Relaxed structures from a DFT study of interstitial Ru in HfO2 (Pca21)

They can include metastable forms and reference structures, such as a clean host or a free molecule. Learned potentials proposed many of the starting structures, and made any amorphous part.

A periodic cell (Hf32O64Ru, charge -2), relaxed in HSE06:
97
Lattice="10.4923 0 0 5.2462 -10.0601 0 5.2462 0 -10.1175" pbc="T T T"
Hf 10.645 -8.866 -10.116
Hf 13.328 -6.217 -10.088
Hf 18.39 -6.244 -10.101
Hf 10.653 -3.829 -10.09
Hf 13.258 -1.119 -10.077
Hf 15.893 -3.837 -10.049
O 11.58 -0.531 -9.083
O 16.368 -7.336 -9.005
O 14.388 -9.799 -8.905
O 17.244 -5.023 -8.86
O 6.585 -0.204 -8.862
O 19.735 -9.823 -8.786
O 11.923 -5.234 -8.848
O 14.52 -4.84 -8.835
O 9.317 -4.737 -8.832
O 11.136 -7.902 -8.262
O 8.609 -6.972 -8.324
O 13.805 -2.156 -8.29
O 8.533 -2.146 -8.331
O 13.762 -7.167 -8.219
O 11.18 -2.971 -8.195
O 5.943 -2.847 -8.241
Ru 16.597 -8.874 -7.755
Hf 12.936 -8.911 -7.599
Hf 10.391 -6.087 -7.634
Hf 12.982 -3.868 -7.572
Hf 7.748 -3.845 -7.56
Hf 5.077 -1.194 -7.572
Hf 10.261 -1.21 -7.6
Hf 15.59 -6.328 -7.452
Hf 8.308 -8.544 -7.218
O 14.285 -9.925 -6.325
O 6.527 -5.287 -6.286
O 11.739 -5.248 -6.288
O 9.147 -4.858 -6.3
O 14.347 -4.847 -6.286
O 11.707 -0.319 -6.304
O 6.498 -0.225 -6.34
O 9.23 -10.008 -6.191
O 9.722 -7.3 -5.914
O 4.54 -2.239 -5.755
O 9.754 -2.228 -5.759
O 12.435 -7.908 -5.74
O 7.166 -2.903 -5.731
O 12.441 -2.91 -5.723
O 15.044 -7.101 -5.528
O 7.399 -8.026 -5.281
Hf 15.973 -8.86 -5.111
Hf 8.053 -1.201 -5.053
Hf 10.731 -8.925 -5.035
Hf 13.284 -6.194 -5.002
Hf 8.055 -6.147 -4.965
Hf 5.415 -3.899 -5.039
Hf 10.689 -3.855 -5.043
Hf 13.268 -1.204 -5.019
O 9.281 -9.855 -3.762
O 14.531 -9.878 -3.815
O 11.894 -5.202 -3.751
O 9.282 -4.816 -3.777
O 6.645 -0.211 -3.845
O 11.894 -0.207 -3.766
O 6.648 -5.216 -3.745
O 14.511 -4.809 -3.743
O 11.193 -7.873 -3.309
O 13.783 -7.158 -3.186
O 8.571 -7.112 -3.189
O 5.939 -2.869 -3.225
O 11.178 -2.844 -3.241
O 3.305 -2.175 -3.227
O 8.56 -2.155 -3.201
O 5.899 -7.903 -3.112
Hf 12.971 -8.909 -2.591
Hf 7.683 -8.836 -2.56
Hf 5.032 -6.205 -2.465
Hf 10.313 -6.201 -2.506
Hf 7.683 -3.834 -2.473
Hf 12.926 -3.848 -2.481
Hf 5.055 -1.183 -2.532
Hf 10.322 -1.153 -2.509
O 6.5 -0.187 -1.391
O 9.056 -9.901 -1.304
O 14.337 -9.839 -1.25
O 1.211 -0.163 -1.263
O 6.436 -5.197 -1.229
O 11.64 -5.205 -1.222
O 3.766 -4.854 -1.222
O 9.072 -4.822 -1.24
O 12.407 -7.898 -0.898
O 9.644 -7.277 -0.889
O 7.134 -7.888 -0.66
O 4.501 -7.172 -0.653
O 1.879 -2.822 -0.729
O 7.167 -2.837 -0.681
O 4.515 -2.18 -0.735
O 9.784 -2.137 -0.679
Hf 10.656 -8.902 -0.137
Hf 2.76 -1.13 -0.019

A periodic cell (Hf32O64Ru, charge +6, net moment 2 μB), relaxed in HSE06:
97
Lattice="10.4923 0 0 5.2462 -10.0601 0 5.2462 0 -10.1175" pbc="T T T"
Hf 7.911 -1.471 -10.036
Hf 13.467 -1.269 -10.034
Hf 16.652 -8.837 -9.911
Ru 13.888 -8.723 -9.91
O 12.532 -9.742 -9.024
O 15.057 -9.833 -8.928
O 15.091 -0.095 -8.865
O 17.787 -9.983 -8.759
O 11.855 -5.175 -8.797
O 17.165 -5.119 -8.814
O 14.52 -4.92 -8.849
O 9.271 -4.741 -8.825
O 6.22 -2.577 -8.629
O 13.684 -7.354 -8.538
O 8.74 -7.266 -8.466
O 11.319 -2.728 -8.429
O 11.212 -7.791 -8.286
O 13.992 -2.332 -8.326
O 8.675 -2.131 -8.288
O 16.652 -7.715 -8.195
Hf 7.696 -3.8 -7.567
Hf 10.225 -6.063 -7.544
Hf 15.606 -6.133 -7.545
Hf 12.921 -3.834 -7.528
Hf 5.128 -1.368 -7.391
Hf 10.4 -1.278 -7.422
Hf 18.358 -8.642 -7.219
Hf 12.995 -8.694 -7.108
O 6.42 -0.061 -6.376
O 9.057 -9.998 -6.254
O 14.287 -9.989 -6.309
O 6.408 -5.181 -6.287
O 11.645 -5.191 -6.28
O 9.011 -4.857 -6.283
O 14.302 -4.883 -6.307
O 11.657 -0.063 -6.32
O 14.671 -7.431 -6.105
O 9.486 -7.394 -5.997
O 6.9 -2.703 -5.978
O 12.22 -2.757 -5.907
O 9.643 -2.269 -5.808
O 4.363 -2.298 -5.733
O 12.14 -7.754 -5.617
O 17.45 -7.781 -5.602
Hf 10.521 -8.918 -4.984
Hf 15.783 -8.893 -5.039
Hf 13.236 -6.146 -5
Hf 5.358 -3.873 -4.98
Hf 10.597 -3.866 -4.998
Hf 7.952 -1.228 -5.035
Hf 13.198 -1.231 -5.008
Hf 7.993 -6.158 -4.946
O 14.425 -9.902 -3.8
O 11.831 -5.26 -3.764
O 9.259 -4.886 -3.759
O 14.465 -4.86 -3.79
O 6.549 -0.227 -3.824
O 11.777 -0.212 -3.838
O 9.17 -9.891 -3.722
O 6.614 -5.196 -3.748
O 13.865 -7.253 -3.366
O 11.213 -2.84 -3.325
O 3.32 -2.196 -3.252
O 8.559 -2.221 -3.339
O 5.887 -7.909 -3.218
O 11.145 -7.945 -3.213
O 8.579 -7.242 -3.241
O 5.949 -2.837 -3.243
Hf 7.581 -8.932 -2.669
Hf 12.936 -8.924 -2.604
Hf 12.915 -3.876 -2.574
Hf 10.284 -1.192 -2.551
Hf 10.345 -6.25 -2.521
Hf 5.04 -6.206 -2.506
Hf 7.698 -3.825 -2.502
Hf 5.054 -1.19 -2.489
O 9.099 -4.914 -1.267
O 3.844 -4.793 -1.277
O 1.129 -0.178 -1.276
O 8.83 -9.934 -1.212
O 14.301 -9.861 -1.23
O 11.673 -5.274 -1.233
O 6.445 -5.179 -1.246
O 6.483 -0.201 -1.228
O 12.578 -7.724 -0.905
O 12.34 -2.949 -0.855
O 9.767 -2.275 -0.857
O 7.233 -7.815 -0.75
O 4.609 -7.141 -0.727
O 7.18 -2.859 -0.72
O 4.453 -2.152 -0.721
O 9.828 -7.462 -0.584
Hf 5.354 -8.912 -0.068
Hf 13.357 -6.084 -0.006
Hf 7.92 -5.949 -0.005
Hf 10.659 -3.893 -0.026
Hf 5.419 -3.771 -0.016

A periodic cell (Hf32O64Ru, charge +6, net moment 2 μB), relaxed in DD-RSH-CAM:
97
Lattice="10.4923 0 0 5.2462 -10.0601 0 5.2462 0 -10.1175" pbc="T T T"
Hf 18.601 -6.09 -10.107
Hf 13.163 -5.95 -10.109
Hf 7.912 -1.477 -10.027
Hf 13.469 -1.28 -10.027
Hf 16.658 -8.832 -9.906
Ru 13.886 -8.732 -9.917
O 12.541 -9.743 -9.034
O 15.059 -9.827 -8.944
O 15.1 -0.102 -8.876
O 17.803 -9.97 -8.769
O 11.859 -5.176 -8.784
O 17.17 -5.102 -8.808
O 14.527 -4.935 -8.846
O 9.274 -4.743 -8.814
O 13.694 -7.371 -8.551
O 6.229 -2.567 -8.634
O 8.732 -7.251 -8.455
O 11.329 -2.718 -8.433
O 11.225 -7.795 -8.276
O 14.006 -2.345 -8.336
O 8.689 -2.144 -8.299
O 16.651 -7.71 -8.201
Hf 7.692 -3.792 -7.554
Hf 10.209 -6.06 -7.526
Hf 15.605 -6.14 -7.535
Hf 12.918 -3.831 -7.515
Hf 5.132 -1.363 -7.39
Hf 10.397 -1.283 -7.412
Hf 18.357 -8.633 -7.218
Hf 13.011 -8.699 -7.107
O 6.416 -0.049 -6.38
O 9.052 -9.999 -6.251
O 14.285 -9.999 -6.302
O 6.394 -5.164 -6.282
O 11.627 -5.173 -6.271
O 8.995 -4.866 -6.275
O 14.284 -4.898 -6.302
O 11.649 -0.05 -6.327
O 14.665 -7.44 -6.106
O 9.479 -7.397 -5.998
O 6.884 -2.687 -5.985
O 12.203 -2.736 -5.921
O 4.348 -2.311 -5.754
O 9.627 -2.283 -5.821
O 17.438 -7.766 -5.615
O 12.138 -7.747 -5.638
Hf 10.526 -8.913 -4.983
Hf 15.784 -8.89 -5.035
Hf 13.229 -6.154 -4.992
Hf 5.349 -3.868 -4.972
Hf 10.591 -3.859 -4.987
Hf 7.949 -1.231 -5.028
Hf 13.201 -1.231 -5.008
Hf 7.982 -6.161 -4.932
O 14.432 -9.911 -3.797
O 11.842 -5.246 -3.757
O 9.269 -4.897 -3.755
O 14.471 -4.87 -3.786
O 6.555 -0.216 -3.828
O 11.787 -0.201 -3.842
O 9.18 -9.898 -3.719
O 6.62 -5.182 -3.742
O 13.878 -7.262 -3.373
O 8.571 -2.235 -3.352
O 8.592 -7.252 -3.253
O 5.961 -2.823 -3.255
O 11.231 -2.829 -3.336
O 3.334 -2.209 -3.27
O 5.904 -7.899 -3.226
O 11.16 -7.927 -3.23
Hf 7.588 -8.933 -2.667
Hf 12.937 -8.922 -2.603
Hf 12.924 -3.875 -2.562
Hf 10.286 -1.198 -2.553
Hf 5.044 -6.206 -2.498
Hf 10.35 -6.25 -2.513
Hf 7.7 -3.822 -2.492
Hf 5.057 -1.189 -2.481
O 9.09 -4.927 -1.26
O 3.839 -4.809 -1.268
O 1.111 -0.163 -1.296
O 8.808 -9.947 -1.207
O 14.293 -9.876 -1.23
O 11.668 -5.266 -1.223
O 6.442 -5.172 -1.235
O 6.471 -0.178 -1.237
O 12.576 -7.72 -0.908
O 12.328 -2.937 -0.863
O 9.758 -2.285 -0.868
O 7.24 -7.82 -0.742
O 4.61 -7.152 -0.73
O 7.169 -2.849 -0.731
O 4.443 -2.168 -0.733
O 9.825 -7.494 -0.594
Hf 5.351 -8.922 -0.082
Hf 10.657 -3.891 -0.018
Hf 5.42 -3.769 0

A periodic cell (Hf32O64Ru, charge +5, net moment 3 μB), relaxed in DD-RSH-CAM:
97
Lattice="10.4923 0 0 5.2462 -10.0601 0 5.2462 0 -10.1175" pbc="T T T"
Hf 10.657 -8.858 -10.084
Hf 13.16 -5.943 -10.105
Hf 10.666 -3.768 -10.114
Hf 7.943 -1.456 -10.082
Ru 13.93 -8.717 -9.954
Hf 13.492 -1.258 -10.045
Hf 16.697 -8.827 -9.914
O 12.577 -9.741 -9.067
O 15.09 -9.871 -9.026
O 14.528 -4.921 -8.853
O 15.115 -0.17 -8.92
O 17.828 -9.963 -8.777
O 11.883 -5.123 -8.812
O 17.173 -5.139 -8.828
O 9.3 -4.782 -8.829
O 13.836 -7.371 -8.578
O 6.171 -2.651 -8.579
O 8.66 -7.25 -8.474
O 11.296 -2.709 -8.406
O 11.252 -7.801 -8.275
O 13.963 -2.326 -8.315
O 8.648 -2.149 -8.328
O 16.613 -7.749 -8.182
Hf 10.266 -6.194 -7.579
Hf 15.597 -6.147 -7.552
Hf 7.711 -3.832 -7.567
Hf 12.905 -3.825 -7.515
Hf 10.347 -1.241 -7.455
Hf 5.113 -1.381 -7.399
Hf 12.89 -8.625 -7.183
Hf 18.342 -8.627 -7.217
O 14.241 -9.952 -6.375
O 6.399 -0.064 -6.389
O 9.035 -10.004 -6.272
O 6.404 -5.179 -6.295
O 11.634 -5.203 -6.298
O 9.012 -4.878 -6.284
O 14.298 -4.875 -6.313
O 11.629 -0.068 -6.34
O 14.652 -7.398 -6.094
O 9.452 -7.414 -5.998
O 6.93 -2.722 -5.964
O 12.245 -2.794 -5.861
O 9.647 -2.249 -5.832
O 4.376 -2.284 -5.714
O 17.428 -7.769 -5.614
O 12.119 -7.744 -5.613
Hf 15.759 -8.881 -5.076
Hf 7.952 -1.203 -5.069
Hf 10.511 -8.923 -4.991
Hf 7.985 -6.149 -4.954
Hf 13.229 -6.137 -5.002
Hf 5.365 -3.87 -4.983
Hf 10.581 -3.871 -5.023
Hf 13.189 -1.23 -5.008
O 11.769 -0.198 -3.853
O 14.425 -9.893 -3.831
O 6.617 -5.176 -3.75
O 11.825 -5.242 -3.774
O 9.259 -4.887 -3.761
O 14.462 -4.855 -3.797
O 6.553 -0.218 -3.84
O 9.164 -9.894 -3.74
O 13.861 -7.241 -3.365
O 8.555 -2.203 -3.354
O 8.584 -7.246 -3.266
O 11.201 -2.831 -3.331
O 5.884 -7.886 -3.248
O 11.146 -7.94 -3.23
O 5.947 -2.83 -3.243
O 3.309 -2.184 -3.245
Hf 7.562 -8.924 -2.686
Hf 12.946 -8.92 -2.611
Hf 12.902 -3.866 -2.576
Hf 10.343 -6.253 -2.531
Hf 5.042 -6.198 -2.505
Hf 7.703 -3.805 -2.5
Hf 5.061 -1.179 -2.502
Hf 10.281 -1.167 -2.547
O 8.816 -9.939 -1.252
O 9.086 -4.935 -1.267
O 3.842 -4.789 -1.286
O 1.113 -0.133 -1.282
O 14.298 -9.865 -1.248
O 11.668 -5.258 -1.248
O 6.442 -5.165 -1.244
O 6.479 -0.179 -1.247
O 12.59 -7.71 -0.927
O 9.768 -2.291 -0.873
O 7.278 -7.801 -0.766
O 12.337 -2.94 -0.847
O 4.63 -7.135 -0.722
O 7.182 -2.849 -0.72
O 4.467 -2.152 -0.743
O 9.873 -7.501 -0.639
Hf 13.363 -6.077 -0.008
Hf 10.658 -3.898 -0.022

A periodic cell (Hf32O64Ru, charge +4, net moment 2 μB), relaxed in DD-RSH-CAM:
97
Lattice="10.4923 0 0 5.2462 -10.0601 0 5.2462 0 -10.1175" pbc="T T T"
Hf 18.536 -6.259 -10.1
Hf 13.328 -6.205 -10.098
Hf 10.679 -3.803 -10.103
Hf 13.308 -1.178 -10.104
O 14.56 -9.861 -8.85
O 20.019 -9.916 -8.851
O 11.919 -5.165 -8.852
O 9.277 -4.866 -8.871
O 14.529 -4.801 -8.877
O 6.757 -0.118 -8.883
O 17.186 -5.237 -8.847
O 11.9 -0.183 -8.849
O 16.293 -7.744 -8.487
O 11.127 -7.762 -8.4
O 6.011 -2.917 -8.398
O 8.594 -2.252 -8.426
O 13.75 -7.145 -8.317
O 11.193 -2.845 -8.312
O 13.876 -2.168 -8.346
O 8.526 -7.347 -8.235
Hf 12.945 -8.857 -7.558
Hf 15.517 -6.108 -7.607
Hf 10.412 -5.957 -7.62
Hf 7.708 -3.876 -7.613
Hf 12.945 -3.797 -7.589
Hf 5.114 -1.427 -7.536
Hf 10.169 -1.215 -7.535
Hf 17.593 -8.817 -7.426
Ru 9.736 -8.702 -7.412
O 19.048 -9.993 -6.483
O 11.083 -9.791 -6.51
O 8.556 -0.137 -6.388
O 16.348 -9.935 -6.3
O 6.455 -5.165 -6.312
O 11.722 -5.153 -6.306
O 9.095 -4.899 -6.329
O 14.323 -4.799 -6.312
O 9.802 -7.363 -6.027
O 7.02 -2.709 -5.978
O 14.972 -7.234 -5.929
O 12.349 -2.751 -5.863
O 9.716 -2.286 -5.775
O 4.503 -2.196 -5.785
O 7.044 -7.766 -5.671
O 12.385 -7.822 -5.738
Hf 13.348 -6.198 -5.06
Hf 8.035 -6.153 -5.039
Hf 5.43 -3.865 -5.04
Hf 10.718 -3.841 -5.005
Hf 8.053 -1.364 -4.889
Hf 13.289 -1.247 -4.947
Hf 15.795 -8.658 -4.757
Hf 10.738 -8.658 -4.672
O 6.741 -0.087 -3.856
O 9.382 -9.959 -3.838
O 14.602 -9.995 -3.75
O 6.728 -5.202 -3.777
O 11.983 -5.214 -3.776
O 9.323 -4.876 -3.788
O 14.602 -4.884 -3.763
O 11.992 -0.098 -3.822
O 8.942 -7.392 -3.547
O 14.134 -7.397 -3.455
O 6.151 -2.771 -3.387
O 11.346 -2.824 -3.313
O 3.462 -2.244 -3.277
O 8.732 -2.273 -3.183
O 6.171 -7.796 -3.117
O 11.476 -7.767 -3.082
Hf 7.851 -8.892 -2.56
Hf 13.11 -8.917 -2.468
Hf 10.39 -6.141 -2.474
Hf 7.757 -3.879 -2.468
Hf 13.03 -3.876 -2.491
Hf 5.168 -1.212 -2.532
Hf 10.433 -1.232 -2.486
Hf 5.138 -6.167 -2.444
O 9.187 -9.886 -1.3
O 9.153 -4.854 -1.269
O 1.35 -0.2 -1.326
O 6.568 -0.216 -1.31
O 14.452 -9.895 -1.22
O 6.51 -5.184 -1.237
O 11.785 -5.236 -1.248
O 3.874 -4.888 -1.242
O 4.543 -7.245 -0.756
O 9.771 -7.23 -0.817
O 1.933 -2.837 -0.78
O 4.574 -2.187 -0.799
O 7.242 -7.884 -0.747
O 12.478 -7.939 -0.698
O 7.185 -2.834 -0.724
O 9.823 -2.18 -0.713
Hf 5.558 -8.915 -0.149
Hf 10.676 -8.915 -0.062
Hf 10.716 -3.864 -0.031
Hf 2.841 -1.159 -0.006

A periodic cell (Hf32O64Ru, charge +3, net moment 1 μB), relaxed in DD-RSH-CAM:
97
Lattice="10.4923 0 0 5.2462 -10.0601 0 5.2462 0 -10.1175" pbc="T T T"
Hf 10.634 -8.866 -10.09
Hf 8.047 -1.355 -10.107
Hf 13.388 -1.213 -10.096
Hf 16.354 -8.84 -10.02
Ru 13.784 -8.676 -9.871
O 14.949 -9.992 -8.99
O 12.375 -9.9 -9.002
O 14.531 -4.86 -8.859
O 20.09 -10.036 -8.835
O 11.907 -5.165 -8.841
O 17.166 -5.161 -8.846
O 9.298 -4.814 -8.849
O 12.29 -0.004 -8.84
O 13.794 -7.298 -8.444
O 8.626 -7.22 -8.397
O 11.25 -2.789 -8.373
O 6.057 -2.729 -8.446
O 11.196 -7.834 -8.275
O 16.555 -7.802 -8.26
O 8.618 -2.194 -8.334
O 13.868 -2.244 -8.312
Hf 10.29 -6.186 -7.575
Hf 15.593 -6.171 -7.582
Hf 7.706 -3.846 -7.573
Hf 12.918 -3.84 -7.543
Hf 5.035 -1.311 -7.453
Hf 10.347 -1.226 -7.516
Hf 18.295 -8.777 -7.42
Hf 12.834 -8.75 -7.305
O 14.26 -9.918 -6.366
O 6.375 -0.126 -6.357
O 9.026 -9.949 -6.261
O 6.427 -5.214 -6.318
O 11.672 -5.215 -6.311
O 9.042 -4.855 -6.307
O 14.316 -4.859 -6.333
O 11.649 -0.141 -6.336
O 9.648 -7.286 -5.872
O 14.872 -7.282 -5.934
O 7.05 -2.804 -5.862
O 12.317 -2.84 -5.82
O 9.708 -2.212 -5.804
O 7.079 -7.859 -5.71
O 4.438 -2.244 -5.742
O 12.265 -7.826 -5.626
Hf 15.831 -8.88 -5.087
Hf 7.992 -1.196 -5.058
Hf 10.551 -8.891 -4.988
Hf 8.015 -6.188 -5.016
Hf 13.267 -6.157 -5.021
Hf 5.393 -3.878 -5.025
Hf 10.614 -3.868 -5.034
Hf 13.21 -1.221 -5.02
O 9.205 -9.894 -3.757
O 14.476 -9.876 -3.824
O 6.635 -5.19 -3.785
O 11.857 -5.234 -3.783
O 9.262 -4.876 -3.785
O 14.492 -4.85 -3.803
O 6.6 -0.198 -3.826
O 11.825 -0.199 -3.833
O 5.92 -7.873 -3.29
O 8.587 -7.232 -3.27
O 13.845 -7.21 -3.301
O 5.953 -2.835 -3.267
O 11.198 -2.843 -3.292
O 8.569 -2.174 -3.304
O 11.158 -7.928 -3.202
O 3.317 -2.186 -3.25
Hf 7.614 -8.914 -2.656
Hf 12.963 -8.904 -2.588
Hf 12.921 -3.869 -2.557
Hf 5.06 -6.202 -2.517
Hf 10.326 -6.232 -2.525
Hf 7.693 -3.813 -2.538
Hf 5.072 -1.18 -2.523
Hf 10.308 -1.159 -2.536
O 8.893 -9.908 -1.272
O 14.31 -9.856 -1.254
O 6.467 -5.173 -1.27
O 11.687 -5.237 -1.257
O 3.842 -4.818 -1.282
O 9.11 -4.834 -1.291
O 6.491 -0.199 -1.269
O 1.134 -0.115 -1.286
O 7.189 -7.757 -0.793
O 12.536 -7.79 -0.842
O 12.383 -2.897 -0.794
O 4.533 -2.18 -0.769
O 9.798 -2.205 -0.792
O 4.598 -7.16 -0.729
O 7.187 -2.859 -0.729
O 9.766 -7.3 -0.623
Hf 13.333 -6.131 -0.003
Hf 8.004 -5.963 -0.029
Hf 10.676 -3.855 -0.017
Hf 5.425 -3.816 -0.002

A periodic cell (Hf32O64Ru, charge +2), relaxed in DD-RSH-CAM:
97
Lattice="10.4923 0 0 5.2462 -10.0601 0 5.2462 0 -10.1175" pbc="T T T"
Hf 13.304 -6.225 -10.104
Hf 18.552 -6.249 -10.111
Hf 13.313 -1.189 -10.114
O 19.983 -9.991 -8.91
O 11.925 -5.171 -8.86
O 9.283 -4.869 -8.869
O 14.546 -4.849 -8.871
O 11.899 -0.21 -8.858
O 6.772 -0.119 -8.883
O 14.569 -9.876 -8.847
O 17.188 -5.249 -8.847
O 11.249 -7.722 -8.456
O 16.355 -7.821 -8.414
O 5.991 -2.901 -8.383
O 8.585 -2.22 -8.381
O 13.841 -2.23 -8.375
O 8.607 -7.325 -8.256
O 13.806 -7.184 -8.323
O 11.191 -2.863 -8.321
Hf 12.972 -8.871 -7.573
Hf 15.549 -6.159 -7.595
Hf 10.382 -6.044 -7.6
Hf 7.707 -3.87 -7.609
Hf 12.95 -3.845 -7.591
Hf 5.057 -1.358 -7.566
Hf 10.25 -1.221 -7.575
Hf 17.829 -8.862 -7.487
Ru 9.858 -8.692 -7.38
O 11.28 -9.934 -6.477
O 3.452 -0.003 -6.474
O 14.064 -10.013 -6.308
O 6.464 -5.185 -6.318
O 11.719 -5.187 -6.314
O 9.086 -4.852 -6.328
O 14.329 -4.836 -6.323
O 11.381 -0.059 -6.3
O 9.819 -7.249 -5.877
O 15.003 -7.227 -5.855
O 7.074 -2.747 -5.914
O 12.423 -7.841 -5.762
O 12.367 -2.817 -5.842
O 4.501 -2.225 -5.792
O 9.755 -2.242 -5.785
O 7.078 -7.832 -5.735
Hf 8.043 -6.188 -5.056
Hf 13.323 -6.196 -5.048
Hf 5.426 -3.868 -5.045
Hf 10.691 -3.86 -5.027
Hf 13.251 -1.232 -5.004
Hf 15.819 -8.814 -4.924
Hf 8.086 -1.305 -4.946
Hf 10.759 -8.763 -4.832
O 9.34 -9.917 -3.848
O 6.698 -5.224 -3.788
O 11.943 -5.222 -3.785
O 9.304 -4.869 -3.8
O 14.572 -4.864 -3.78
O 11.949 -0.163 -3.801
O 6.734 -0.142 -3.84
O 14.577 -9.951 -3.749
O 8.71 -7.276 -3.371
O 13.94 -7.28 -3.33
O 11.286 -2.853 -3.294
O 6.058 -2.821 -3.327
O 3.4 -2.212 -3.267
O 6.023 -7.878 -3.207
O 8.669 -2.248 -3.234
O 11.326 -7.845 -3.129
Hf 7.77 -8.892 -2.561
Hf 13.045 -8.902 -2.476
Hf 5.108 -6.207 -2.493
Hf 10.347 -6.177 -2.493
Hf 7.726 -3.886 -2.495
Hf 12.995 -3.874 -2.505
Hf 5.122 -1.199 -2.54
Hf 10.397 -1.222 -2.5
O 9.134 -9.886 -1.298
O 14.397 -9.906 -1.253
O 6.479 -5.205 -1.256
O 11.749 -5.24 -1.256
O 3.856 -4.886 -1.257
O 9.109 -4.872 -1.27
O 1.286 -0.212 -1.297
O 6.516 -0.209 -1.3
O 7.209 -7.884 -0.79
O 4.538 -7.249 -0.754
O 9.784 -7.222 -0.76
O 1.929 -2.857 -0.758
O 4.561 -2.186 -0.776
O 12.451 -7.932 -0.692
O 7.171 -2.85 -0.742
O 9.803 -2.213 -0.749
Hf 5.511 -8.922 -0.09
Hf 10.663 -8.915 -0.051
Hf 10.692 -3.88 -0.023
Hf 5.432 -3.831 -0.001
Hf 2.822 -1.173 -0.012

A periodic cell (Hf32O64Ru, charge +1, net moment 1 μB), relaxed in DD-RSH-CAM:
97
Lattice="10.4923 0 0 5.2462 -10.0601 0 5.2462 0 -10.1175" pbc="T T T"
Hf 10.628 -8.867 -10.084
Hf 18.56 -6.157 -10.109
Hf 15.913 -3.855 -10.113
Hf 10.658 -3.828 -10.105
Hf 13.325 -1.191 -10.098
Hf 16.194 -8.839 -10.019
Hf 8.026 -1.298 -10.048
Ru 13.705 -8.649 -9.92
O 14.773 -10.025 -8.93
O 19.858 -9.891 -8.829
O 11.903 -5.181 -8.837
O 17.152 -5.209 -8.847
O 9.292 -4.837 -8.845
O 14.523 -4.841 -8.847
O 6.714 -0.212 -8.776
O 12.084 -0.124 -8.809
O 13.78 -7.248 -8.358
O 11.183 -7.869 -8.299
O 16.517 -7.852 -8.257
O 8.602 -7.198 -8.335
O 5.993 -2.849 -8.341
O 11.245 -2.822 -8.339
O 8.618 -2.231 -8.297
O 13.868 -2.19 -8.311
Hf 10.315 -6.19 -7.565
Hf 15.571 -6.188 -7.578
Hf 7.696 -3.873 -7.56
Hf 12.95 -3.832 -7.556
Hf 5.098 -1.199 -7.563
Hf 18.279 -8.854 -7.505
Hf 10.368 -1.207 -7.534
Hf 12.834 -8.864 -7.414
O 9.079 -9.907 -6.288
O 14.294 -9.902 -6.343
O 6.438 -5.221 -6.313
O 11.696 -5.202 -6.312
O 9.071 -4.856 -6.308
O 14.323 -4.856 -6.324
O 6.41 -0.16 -6.259
O 11.697 -0.169 -6.314
O 9.745 -7.229 -5.811
O 14.974 -7.235 -5.85
O 7.14 -2.85 -5.79
O 12.377 -2.843 -5.799
O 4.517 -2.203 -5.794
O 9.767 -2.182 -5.767
O 7.153 -7.889 -5.743
O 12.343 -7.849 -5.712
Hf 15.88 -8.883 -5.079
Hf 10.611 -8.875 -4.985
Hf 8.035 -6.205 -5.028
Hf 13.289 -6.181 -5.029
Hf 5.407 -3.852 -5.038
Hf 10.649 -3.858 -5.03
Hf 8.022 -1.186 -5.03
Hf 13.28 -1.199 -5.041
O 9.256 -9.89 -3.774
O 14.517 -9.873 -3.803
O 6.662 -5.2 -3.78
O 11.901 -5.211 -3.788
O 9.277 -4.853 -3.784
O 14.534 -4.859 -3.792
O 6.646 -0.18 -3.771
O 11.876 -0.204 -3.803
O 5.931 -7.87 -3.325
O 8.609 -7.231 -3.279
O 13.842 -7.205 -3.272
O 5.961 -2.829 -3.266
O 11.203 -2.85 -3.256
O 3.344 -2.202 -3.282
O 8.583 -2.16 -3.253
O 11.203 -7.889 -3.22
Hf 7.631 -8.892 -2.6
Hf 12.969 -8.89 -2.547
Hf 5.088 -6.208 -2.511
Hf 10.33 -6.208 -2.512
Hf 12.944 -3.862 -2.536
Hf 7.69 -3.821 -2.531
Hf 5.061 -1.181 -2.501
Hf 10.326 -1.162 -2.515
O 8.897 -9.98 -1.309
O 14.303 -9.871 -1.252
O 11.707 -5.206 -1.261
O 6.444 -5.137 -1.266
O 3.835 -4.837 -1.268
O 9.087 -4.804 -1.274
O 1.13 -0.099 -1.254
O 6.458 -0.183 -1.245
O 7.083 -7.663 -0.918
O 12.497 -7.835 -0.77
O 1.892 -2.867 -0.76
O 4.519 -2.203 -0.752
O 4.551 -7.186 -0.726
O 9.843 -7.165 -0.691
O 7.168 -2.837 -0.724
O 9.804 -2.169 -0.725
Hf 8.006 -6.036 -0.011
